Relaxed structures: TeSe2

In a sheet of TeSe2, one Te atom in 16 was replaced by Ga or Ta. All runs used one cell of 48 atoms, in which the atoms and the in-plane lattice relaxed.

A sheet of TeSe2, relaxed in r2SCAN+D3(BJ)-ATM (our DFT code):
48
Lattice="15.7418 0 0 -7.8709 13.6328 0 0 0 16.3919" pbc="T T F"
Se 0 2.272 6.54
Se 3.935 2.272 6.54
Se 7.871 2.272 6.54
Se 11.806 2.272 6.54
Se -1.968 5.68 6.54
Se 1.968 5.68 6.54
Se 5.903 5.68 6.54
Se 9.839 5.68 6.54
Se -3.935 9.089 6.54
Se 0 9.089 6.54
Se 3.935 9.089 6.54
Se 7.871 9.089 6.54
Se -5.903 12.497 6.54
Se -1.968 12.497 6.54
Se 1.968 12.497 6.54
Se 5.903 12.497 6.54
Te 0 0 8.196
Te 3.935 0 8.196
Te 7.871 0 8.196
Te 11.806 0 8.196
Te -1.968 3.408 8.196
Te 1.968 3.408 8.196
Te 5.903 3.408 8.196
Te 9.839 3.408 8.196
Te -3.935 6.816 8.196
Te 0 6.816 8.196
Te 3.935 6.816 8.196
Te 7.871 6.816 8.196
Te -5.903 10.225 8.196
Te -1.968 10.225 8.196
Te 1.968 10.225 8.196
Te 5.903 10.225 8.196
Se 1.968 1.136 9.852
Se 5.903 1.136 9.852
Se 9.839 1.136 9.852
Se 13.774 1.136 9.852
Se 0 4.544 9.852
Se 3.935 4.544 9.852
Se 7.871 4.544 9.852
Se 11.806 4.544 9.852
Se -1.968 7.952 9.852
Se 1.968 7.952 9.852
Se 5.903 7.952 9.852
Se 9.839 7.952 9.852
Se -3.935 11.361 9.852
Se 0 11.361 9.852
Se 3.935 11.361 9.852
Se 7.871 11.361 9.852

A sheet of TeSe2, relaxed in HSE06 (VASP):
48
Lattice="15.697 0 0 -7.8485 13.594 0 0 0 16.3919" pbc="T T F"
Se 0 2.266 6.565
Se 3.924 2.266 6.565
Se 7.848 2.266 6.565
Se 11.773 2.266 6.565
Se -1.962 5.664 6.565
Se 1.962 5.664 6.565
Se 5.886 5.664 6.565
Se 9.811 5.664 6.565
Se -3.924 9.063 6.565
Se 0 9.063 6.565
Se 3.924 9.063 6.565
Se 7.848 9.063 6.565
Se -5.886 12.461 6.565
Se -1.962 12.461 6.565
Se 1.962 12.461 6.565
Se 5.886 12.461 6.565
Te 0 0 8.196
Te 3.924 0 8.196
Te 7.848 0 8.196
Te 11.773 0 8.196
Te -1.962 3.398 8.196
Te 1.962 3.398 8.196
Te 5.886 3.398 8.196
Te 9.811 3.398 8.196
Te -3.924 6.797 8.196
Te 0 6.797 8.196
Te 3.924 6.797 8.196
Te 7.848 6.797 8.196
Te -5.886 10.195 8.196
Te -1.962 10.195 8.196
Te 1.962 10.195 8.196
Te 5.886 10.195 8.196
Se 1.962 1.133 9.827
Se 5.886 1.133 9.827
Se 9.811 1.133 9.827
Se 13.735 1.133 9.827
Se 0 4.531 9.827
Se 3.924 4.531 9.827
Se 7.848 4.531 9.827
Se 11.773 4.531 9.827
Se -1.962 7.93 9.827
Se 1.962 7.93 9.827
Se 5.886 7.93 9.827
Se 9.811 7.93 9.827
Se -3.924 11.328 9.827
Se 0 11.328 9.827
Se 3.924 11.328 9.827
Se 7.848 11.328 9.827

Ga substituting for Te in a sheet of TeSe2, 1 in 16, relaxed in r2SCAN (our DFT code):
48
Lattice="15.7039 0 0 -7.8519 13.6 0 0 0 16.3919" pbc="T T F"
Se 3.876 2.238 6.514
Se 7.852 2.242 6.506
Se 11.828 2.238 6.514
Se -1.934 5.677 6.549
Se 1.934 5.677 6.549
Se 5.868 5.679 6.506
Se 9.836 5.679 6.506
Se -3.903 9.086 6.549
Se 3.903 9.086 6.549
Se 7.852 9.125 6.514
Se -1.968 12.437 6.549
Se 1.968 12.437 6.549
Se 0 2.108 6.631
Se 0 9.067 6.592
Se -6.027 12.546 6.631
Se 6.027 12.546 6.631
Ga 0 0 8.196
Te 3.853 0 8.196
Te 7.852 0 8.196
Te 11.851 0 8.196
Te -1.926 3.337 8.196
Te 1.926 3.337 8.196
Te 5.872 3.39 8.166
Te 9.832 3.39 8.166
Te -3.926 6.8 8.196
Te 0 6.781 8.226
Te 3.926 6.8 8.196
Te 7.852 6.819 8.166
Te -1.98 10.21 8.226
Te 1.98 10.21 8.226
Te -5.925 10.263 8.196
Te 5.925 10.263 8.196
Se 1.825 1.054 9.76
Se 13.879 1.054 9.76
Se 5.884 1.163 9.843
Se 9.82 1.163 9.843
Se 3.949 4.514 9.843
Se 7.852 4.533 9.8
Se 11.755 4.514 9.843
Se 5.917 7.923 9.843
Se 9.786 7.923 9.843
Se 7.852 11.492 9.76
Se 0 4.475 9.878
Se -1.984 7.921 9.886
Se 1.984 7.921 9.886
Se -3.976 11.362 9.878
Se 0 11.358 9.886
Se 3.976 11.362 9.878

Ga substituting for Te in a sheet of TeSe2, 1 in 16, relaxed in PBEsol (our DFT code):
48
Lattice="15.5294 0 0 -7.7647 13.4488 0 0 0 16.3919" pbc="T T F"
Se 3.839 2.217 6.515
Se 7.765 2.222 6.509
Se 11.69 2.217 6.515
Se -1.918 5.607 6.549
Se 1.918 5.607 6.549
Se 5.807 5.613 6.509
Se 9.723 5.613 6.509
Se -3.868 8.985 6.549
Se 3.868 8.985 6.549
Se 7.765 9.016 6.515
Se -1.95 12.306 6.549
Se 1.95 12.306 6.549
Se 0 2.078 6.621
Se 0 8.966 6.585
Se -5.965 12.41 6.621
Se 5.965 12.41 6.621
Ga 0 0 8.196
Te 3.811 0 8.196
Te 7.765 0 8.196
Te 11.718 0 8.196
Te -1.906 3.301 8.196
Te 1.906 3.301 8.196
Te 5.808 3.353 8.167
Te 9.721 3.353 8.167
Te -3.882 6.724 8.196
Te 0 6.706 8.225
Te 3.882 6.724 8.196
Te 7.765 6.742 8.167
Te -5.859 10.148 8.196
Te -1.957 10.096 8.225
Te 1.957 10.096 8.225
Te 5.859 10.148 8.196
Se 1.8 1.039 9.77
Se 13.729 1.039 9.77
Se 5.814 1.143 9.843
Se 9.715 1.143 9.843
Se 3.897 4.464 9.843
Se 7.765 4.483 9.807
Se 11.633 4.464 9.843
Se 5.847 7.842 9.843
Se 9.682 7.842 9.843
Se 7.765 11.37 9.77
Se 0 4.433 9.877
Se -1.958 7.836 9.883
Se 1.958 7.836 9.883
Se -3.925 11.232 9.877
Se 0 11.227 9.883
Se 3.925 11.232 9.877

Ga substituting for Te in a sheet of TeSe2, 1 in 16, relaxed in r2SCAN+D3(BJ)-ATM (our DFT code):
48
Lattice="15.6234 0 0 -7.8117 13.5303 0 0 0 16.3919" pbc="T T F"
Se 3.859 2.228 6.51
Se 7.812 2.233 6.504
Se 11.764 2.228 6.51
Se -1.927 5.647 6.542
Se 1.927 5.647 6.542
Se 5.84 5.648 6.504
Se 9.783 5.648 6.504
Se -3.885 9.038 6.542
Se 3.885 9.038 6.542
Se 7.812 9.074 6.51
Se -1.958 12.375 6.542
Se 1.958 12.375 6.542
Se 0 2.098 6.628
Se 0 9.02 6.582
Se -5.995 12.481 6.628
Se 5.995 12.481 6.628
Ga 0 0 8.196
Te 3.835 0 8.196
Te 7.812 0 8.196
Te 11.788 0 8.196
Te -1.918 3.321 8.196
Te 1.918 3.321 8.196
Te 5.842 3.373 8.17
Te 9.781 3.373 8.17
Te 0 6.746 8.222
Te -3.906 6.765 8.196
Te 3.906 6.765 8.196
Te 7.812 6.784 8.17
Te -5.894 10.209 8.196
Te -1.969 10.157 8.222
Te 1.969 10.157 8.222
Te 5.894 10.209 8.196
Se 1.817 1.049 9.764
Se 13.807 1.049 9.764
Se 7.812 4.51 9.809
Se 7.812 11.433 9.764
Se 5.854 1.155 9.85
Se 9.77 1.155 9.85
Se 0 4.456 9.882
Se 3.927 4.492 9.85
Se 11.696 4.492 9.85
Se -1.972 7.882 9.888
Se 1.972 7.882 9.888
Se 5.885 7.883 9.85
Se 9.739 7.883 9.85
Se -3.953 11.302 9.882
Se 0 11.297 9.888
Se 3.953 11.302 9.882

Ga substituting for Te in a sheet of TeSe2, 1 in 16, relaxed in HSE06 (VASP):
48
Lattice="15.5817 0 0 -7.7908 13.4941 0 0 0 16.3919" pbc="T T F"
Se 3.844 2.219 6.533
Se 7.791 2.223 6.523
Se 11.738 2.219 6.533
Se 5.82 5.636 6.523
Se 9.761 5.636 6.523
Se 7.791 9.055 6.533
Se 0 2.105 6.647
Se -1.918 5.635 6.569
Se 1.918 5.635 6.569
Se -3.869 9.016 6.569
Se 0 8.996 6.616
Se 3.869 9.016 6.569
Se -1.952 12.337 6.569
Se 1.952 12.337 6.569
Se -5.968 12.442 6.647
Se 5.968 12.442 6.647
Ga 0 0 8.196
Te 3.828 0 8.196
Te 7.791 0 8.196
Te 11.753 0 8.196
Te -1.914 3.315 8.196
Te 1.914 3.315 8.196
Te 5.828 3.365 8.163
Te 9.754 3.365 8.163
Te -3.895 6.747 8.196
Te 0 6.729 8.229
Te 3.895 6.747 8.196
Te 7.791 6.765 8.163
Te -1.963 10.129 8.229
Te 1.963 10.129 8.229
Te -5.877 10.179 8.196
Te 5.877 10.179 8.196
Se 1.823 1.053 9.745
Se 13.759 1.053 9.745
Se 7.791 11.389 9.745
Se 5.839 1.157 9.823
Se 9.743 1.157 9.823
Se 3.922 4.478 9.823
Se 7.791 4.498 9.776
Se 11.66 4.478 9.823
Se 5.873 7.859 9.823
Se 9.708 7.859 9.823
Se 0 4.439 9.858
Se -1.97 7.858 9.869
Se 1.97 7.858 9.869
Se -3.947 11.275 9.858
Se 0 11.271 9.869
Se 3.947 11.275 9.858

Ta substituting for Te in a sheet of TeSe2, 1 in 16, relaxed in r2SCAN (our DFT code):
48
Lattice="15.8715 0 0 -7.9358 13.7451 0 0 0 16.3919" pbc="T T F"
Se 0 9.163 6.537
Se 3.978 2.297 6.565
Se 7.936 2.303 6.57
Se 11.894 2.297 6.565
Se -1.997 5.696 6.561
Se 1.997 5.696 6.561
Se 5.963 5.721 6.57
Se 9.909 5.721 6.57
Se -4.001 9.167 6.561
Se 4.001 9.167 6.561
Se 7.936 9.152 6.565
Se -2.004 12.627 6.561
Se 2.004 12.627 6.561
Se 0 2.097 6.669
Se -6.12 12.697 6.669
Se 6.12 12.697 6.669
Ta 0 0 8.196
Te 3.975 0 8.196
Te 7.936 0 8.196
Te 11.897 0 8.196
Te -1.987 3.442 8.196
Te 1.987 3.442 8.196
Te 5.957 3.439 8.199
Te 9.915 3.439 8.199
Te -3.968 6.873 8.196
Te 0 6.878 8.193
Te 3.968 6.873 8.196
Te 7.936 6.867 8.199
Te -5.949 10.303 8.196
Te -1.979 10.306 8.193
Te 1.979 10.306 8.193
Te 5.949 10.303 8.196
Se 1.816 1.048 9.723
Se 14.055 1.048 9.723
Se 7.936 11.648 9.723
Se 5.932 1.118 9.831
Se 9.94 1.118 9.831
Se 0 4.593 9.827
Se 3.934 4.578 9.831
Se 11.937 4.578 9.831
Se -1.973 8.024 9.822
Se 1.973 8.024 9.822
Se 5.938 8.049 9.831
Se 9.933 8.049 9.831
Se -3.958 11.449 9.827
Se 0 11.442 9.822
Se 3.958 11.449 9.827
Se 7.936 4.582 9.855

Ta substituting for Te in a sheet of TeSe2, 1 in 16, relaxed in PBEsol (our DFT code):
48
Lattice="15.7041 0 0 -7.8521 13.6001 0 0 0 16.3919" pbc="T T F"
Se 0 9.067 6.545
Se 3.931 2.27 6.563
Se 7.852 2.274 6.566
Se 11.773 2.27 6.563
Se -1.973 5.642 6.564
Se 1.973 5.642 6.564
Se 5.895 5.663 6.566
Se 9.809 5.663 6.566
Se -3.952 9.07 6.564
Se 3.952 9.07 6.564
Se 7.852 9.061 6.563
Se -1.979 12.487 6.564
Se 1.979 12.487 6.564
Se 0 2.079 6.671
Se -6.051 12.56 6.671
Se 6.051 12.56 6.671
Ta 0 0 8.196
Te 3.93 0 8.196
Te 7.852 0 8.196
Te 11.774 0 8.196
Te -1.965 3.404 8.196
Te 1.965 3.404 8.196
Te 5.893 3.402 8.195
Te 9.811 3.402 8.195
Te -3.926 6.8 8.196
Te 0 6.805 8.197
Te 3.926 6.8 8.196
Te 7.852 6.796 8.195
Te -5.887 10.196 8.196
Te -1.959 10.198 8.197
Te 1.959 10.198 8.197
Te 5.887 10.196 8.196
Se 1.801 1.04 9.721
Se 13.903 1.04 9.721
Se 7.852 11.521 9.721
Se 5.873 1.113 9.828
Se 9.831 1.113 9.828
Se 0 4.54 9.829
Se 3.9 4.53 9.828
Se 7.852 4.533 9.847
Se 11.804 4.53 9.828
Se -1.957 7.937 9.826
Se 1.957 7.937 9.826
Se 5.879 7.958 9.828
Se 9.825 7.958 9.828
Se -3.921 11.33 9.829
Se 0 11.326 9.826
Se 3.921 11.33 9.829

Ta substituting for Te in a sheet of TeSe2, 1 in 16, relaxed in r2SCAN+D3(BJ)-ATM (our DFT code):
48
Lattice="15.7914 0 0 -7.8957 13.6758 0 0 0 16.3919" pbc="T T F"
Se 0 9.117 6.534
Se 3.957 2.285 6.559
Se 7.896 2.29 6.564
Se 11.834 2.285 6.559
Se -1.986 5.67 6.556
Se 1.986 5.67 6.556
Se 5.931 5.693 6.564
Se 9.86 5.693 6.564
Se -3.978 9.121 6.556
Se 3.978 9.121 6.556
Se 7.896 9.106 6.559
Se -1.992 12.561 6.556
Se 1.992 12.561 6.556
Se 0 2.09 6.666
Se -6.085 12.631 6.666
Se 6.085 12.631 6.666
Ta 0 0 8.196
Te 3.955 0 8.196
Te 7.896 0 8.196
Te 11.836 0 8.196
Te -1.978 3.426 8.196
Te 1.978 3.426 8.196
Te 5.927 3.422 8.198
Te 9.865 3.422 8.198
Te -3.948 6.838 8.196
Te 0 6.843 8.194
Te 3.948 6.838 8.196
Te 7.896 6.832 8.198
Te -5.918 10.25 8.196
Te -1.969 10.254 8.194
Te 1.969 10.254 8.194
Te 5.918 10.25 8.196
Se 1.81 1.045 9.726
Se 13.981 1.045 9.726
Se 7.896 11.585 9.726
Se 5.904 1.115 9.836
Se 9.888 1.115 9.836
Se 0 4.569 9.833
Se 3.918 4.555 9.836
Se 11.874 4.555 9.836
Se -1.964 7.983 9.828
Se 1.964 7.983 9.828
Se 5.91 8.006 9.836
Se 9.882 8.006 9.836
Se -3.939 11.391 9.833
Se 0 11.386 9.828
Se 3.939 11.391 9.833
Se 7.896 4.559 9.858

Ta substituting for Te in a sheet of TeSe2, 1 in 16, relaxed in HSE06 (VASP):
48
Lattice="15.7479 0 0 -7.874 13.6381 0 0 0 16.3919" pbc="T T F"
Se 0 9.092 6.55
Se 3.951 2.281 6.589
Se 7.874 2.291 6.597
Se 11.797 2.281 6.589
Se -1.987 5.649 6.579
Se 1.987 5.649 6.579
Se 5.921 5.674 6.597
Se 9.827 5.674 6.597
Se -3.975 9.093 6.579
Se 3.975 9.093 6.579
Se 7.874 9.076 6.589
Se -1.989 12.534 6.579
Se 1.989 12.534 6.579
Se 0 2.09 6.677
Se -6.064 12.593 6.677
Se 6.064 12.593 6.677
Ta 0 0 8.196
Te 3.945 0 8.196
Te 7.874 0 8.196
Te 11.803 0 8.196
Te -1.972 3.416 8.196
Te 1.972 3.416 8.196
Te 5.911 3.413 8.205
Te 9.837 3.413 8.205
Te -3.937 6.819 8.196
Te 0 6.825 8.187
Te 3.937 6.819 8.196
Te 7.874 6.813 8.205
Te -5.902 10.222 8.196
Te -1.963 10.225 8.187
Te 1.963 10.225 8.187
Te 5.902 10.222 8.196
Se 1.81 1.045 9.714
Se 13.938 1.045 9.714
Se 7.874 11.549 9.714
Se 5.885 1.104 9.813
Se 9.863 1.104 9.813
Se 3.899 4.545 9.813
Se 7.874 4.546 9.842
Se 11.849 4.545 9.813
Se 0 4.563 9.803
Se -1.953 7.964 9.795
Se 1.953 7.964 9.795
Se 5.887 7.989 9.813
Se 9.861 7.989 9.813
Se 0 11.348 9.795
Se -3.923 11.357 9.803
Se 3.923 11.357 9.803
